Relaxed structures: MgSc4In3

One point defect at a time was put into MgSc4In3: Sc vacancy (site 1 of 2); In-on-Sc antisite (site 2 of 2); In vacancy (site 3 of 3). The perfect cell has 32 atoms. Its lattice was held, and the atoms relaxed.

MgSc4In3 (Pmma), relaxed in r2SCAN:
{"group": "Pmma", "cell": {"a": 10.265, "b": 6.539, "c": 5.323}, "sites": [["In", "2d", 0, 0.5, 0.5], ["In", "2e", 0.25, 0, 0.8707], ["In", "2f", 0.25, 0.5, 0.8775], ["Mg", "2c", 0, 0, 0.5], ["Sc", "4g", 0, 0.2504, 0], ["Sc", "4k", 0.25, 0.2515, 0.3822]]}

MgSc4In3 (Pmma), relaxed in PBEsol:
{"group": "Pmma", "cell": {"a": 10.16, "b": 6.511, "c": 5.241}, "sites": [["In", "2d", 0, 0.5, 0.5], ["In", "2e", 0.25, 0, 0.8817], ["In", "2f", 0.25, 0.5, 0.8863], ["Mg", "2c", 0, 0, 0.5], ["Sc", "4g", 0, 0.2507, 0], ["Sc", "4k", 0.25, 0.2518, 0.391]]}

A neutral Sc vacancy (site 1 of 2) in MgSc4In3 (Pmma), 32-atom cell, relaxed in r2SCAN:
31
Lattice="0 6.5394 5.3226 0 -6.5394 5.3226 10.2649 0 0" pbc="T T T"
In 2.598 0.019 0.626
Sc 7.664 1.664 2.005
Sc 7.688 -1.659 2.062
Mg 5.123 0.049 2.601
In 0.01 -3.267 2.68
In 5.134 -3.286 2.676
Mg 10.252 -0.001 2.652
Sc 2.59 -1.626 3.253
Sc 2.563 1.651 3.257
In 7.683 -3.301 4.686
In 7.685 0.007 4.656
In 7.695 3.259 4.695
Sc 0 -4.908 5.323
Sc 5.132 -1.732 5.323
Sc 0 -1.634 5.323
Sc 0 1.634 5.323
Sc 5.132 1.627 5.323
Sc 0 4.881 5.323
Sc 5.132 4.934 5.323
In 2.582 -3.301 5.959
In 2.58 0.007 5.99
In 2.57 3.259 5.95
Sc 7.675 -1.626 7.393
Sc 7.702 1.651 7.388
In 5.131 -3.286 7.969
In 10.255 -3.267 7.965
Mg 0.013 -0.001 7.993
Mg 5.142 0.049 8.044
Sc 2.577 -1.659 8.583
Sc 2.601 1.664 8.64
In 7.667 0.019 10.02

A neutral Sc vacancy (site 1 of 2) in MgSc4In3 (Pmma), 32-atom cell, relaxed in PBEsol:
31
Lattice="0 6.5106 5.241 0 -6.5106 5.241 10.1601 0 0" pbc="T T T"
In 2.598 0.026 0.513
Sc 7.602 -1.655 2.118
Sc 7.621 1.655 2.08
Mg 5.071 0.076 2.512
In 0.002 -3.245 2.637
Mg 10.154 -0.01 2.616
In 5.082 -3.287 2.673
Sc 2.572 -1.619 3.121
Sc 2.534 1.643 3.134
In 7.571 -3.301 4.706
In 7.615 0.005 4.679
In 7.62 3.248 4.704
Sc 0 -4.883 5.241
Sc 5.08 -1.666 5.241
Sc 0 -1.64 5.241
Sc 0 1.63 5.241
Sc 5.08 1.617 5.241
Sc 0 4.867 5.241
Sc 5.08 4.86 5.241
In 2.589 -3.301 5.776
In 2.545 0.005 5.803
In 2.54 3.248 5.778
Sc 7.626 1.643 7.348
Sc 7.588 -1.619 7.361
In 5.078 -3.287 7.809
In 10.158 -3.245 7.845
Mg 0.006 -0.01 7.866
Mg 5.089 0.076 7.97
Sc 2.558 -1.655 8.364
Sc 2.539 1.655 8.402
In 7.562 0.026 9.969

A neutral In-on-Sc antisite (site 2 of 2) in MgSc4In3 (Pmma), 32-atom cell, relaxed in r2SCAN:
32
Lattice="0 6.5394 5.3226 0 -6.5394 5.3226 10.2649 0 0" pbc="T T T"
In 2.566 0.05 0.692
Sc 7.699 -1.499 1.978
In 7.699 1.534 2.045
In 5.156 -3.247 2.662
In 10.241 -3.247 2.662
Mg 0.01 0.032 2.669
Mg 5.123 0.032 2.669
Sc 2.566 -1.63 3.279
Sc 2.566 1.65 3.311
In 7.699 -3.189 4.566
In 7.699 -0.01 4.741
In 7.699 3.257 4.721
Sc 0.027 -1.626 5.299
Sc 5.105 -1.626 5.299
Sc 0.014 1.651 5.339
Sc 5.119 1.651 5.339
Sc 0.012 4.892 5.31
Sc 5.12 4.892 5.31
Sc 5.291 -4.891 5.365
Sc 10.107 -4.891 5.365
In 2.566 -3.293 5.988
In 2.566 0.015 6.03
In 2.566 3.273 5.991
Sc 7.699 -1.875 7.278
Sc 7.699 1.642 7.364
In 0.052 -3.256 7.982
In 5.08 -3.256 7.982
Mg 5.165 -0.02 7.989
Mg 10.233 -0.02 7.989
Sc 2.566 -1.615 8.632
Sc 2.566 1.667 8.661
In 7.699 -0.123 9.814

A neutral In-on-Sc antisite (site 2 of 2) in MgSc4In3 (Pmma), 32-atom cell, relaxed in PBEsol:
32
Lattice="0 6.5106 5.241 0 -6.5106 5.241 10.1601 0 0" pbc="T T T"
In 2.54 0.048 0.626
Sc 7.62 -1.499 2.002
In 7.62 1.532 2.017
In 5.103 -3.233 2.622
In 10.137 -3.233 2.622
Mg 0.01 0.033 2.634
Mg 5.07 0.033 2.634
Sc 2.54 -1.624 3.188
Sc 2.54 1.644 3.219
In 7.62 -3.186 4.548
In 7.62 -0.005 4.712
In 7.62 3.237 4.685
Sc 0.026 -1.623 5.225
Sc 5.054 -1.623 5.225
Sc 0.01 4.868 5.235
Sc 5.07 4.868 5.235
Sc 5.21 -4.868 5.275
Sc 10.03 -4.868 5.275
Sc 0.014 1.643 5.262
Sc 5.066 1.643 5.262
In 2.54 -3.28 5.852
In 2.54 0.01 5.881
In 2.54 3.263 5.853
Sc 7.62 -1.844 7.216
Sc 7.62 1.64 7.292
In 0.043 -3.248 7.865
In 5.037 -3.248 7.865
Mg 5.111 -0.018 7.869
Mg 10.129 -0.018 7.869
Sc 2.54 -1.612 8.453
Sc 2.54 1.661 8.472
In 7.62 -0.112 9.722

A neutral In vacancy (site 3 of 3) in MgSc4In3 (Pmma), 32-atom cell, relaxed in r2SCAN:
{"group": "Amm2", "cell": {"a": 10.265, "b": 13.079, "c": 10.645}, "sites": [["In", "2a", 0, 0, 0.3035], ["In", "2a", 0, 0, 0.8058], ["In", "2b", 0.5, 0, 0.7023], ["In", "4c", 0.2496, 0, 0.999], ["In", "4c", 0.2531, 0, 0.4924], ["In", "4d", 0, 0.2483, 0.3081], ["In", "4e", 0.5, 0.249, 0.2025], ["Mg", "8f", 0.2477, 0.2484, 0.4953], ["Sc", "4d", 0, 0.1223, 0.5533], ["Sc", "4d", 0, 0.1258, 0.054], ["Sc", "4e", 0.5, 0.1208, 0.9647], ["Sc", "4e", 0.5, 0.1262, 0.4526], ["Sc", "8f", 0.2498, 0.1248, 0.7475], ["Sc", "8f", 0.2558, 0.1232, 0.2428]]}

A neutral In vacancy (site 3 of 3) in MgSc4In3 (Pmma), 32-atom cell, relaxed in PBEsol:
{"group": "Amm2", "cell": {"a": 10.16, "b": 13.021, "c": 10.482}, "sites": [["In", "2a", 0, 0, 0.2988], ["In", "2a", 0, 0, 0.8019], ["In", "2b", 0.5, 0, 0.7086], ["In", "4c", 0.2486, 0, 0.9972], ["In", "4c", 0.2523, 0, 0.4931], ["In", "4d", 0, 0.2476, 0.3026], ["In", "4e", 0.5, 0.249, 0.7094], ["Mg", "8f", 0.2482, 0.2481, 0.4949], ["Sc", "4d", 0, 0.1223, 0.5489], ["Sc", "4d", 0, 0.126, 0.0497], ["Sc", "4e", 0.5, 0.1207, 0.9718], ["Sc", "4e", 0.5, 0.1248, 0.4566], ["Sc", "8f", 0.2492, 0.1249, 0.7473], ["Sc", "8f", 0.2573, 0.1221, 0.2424]]}
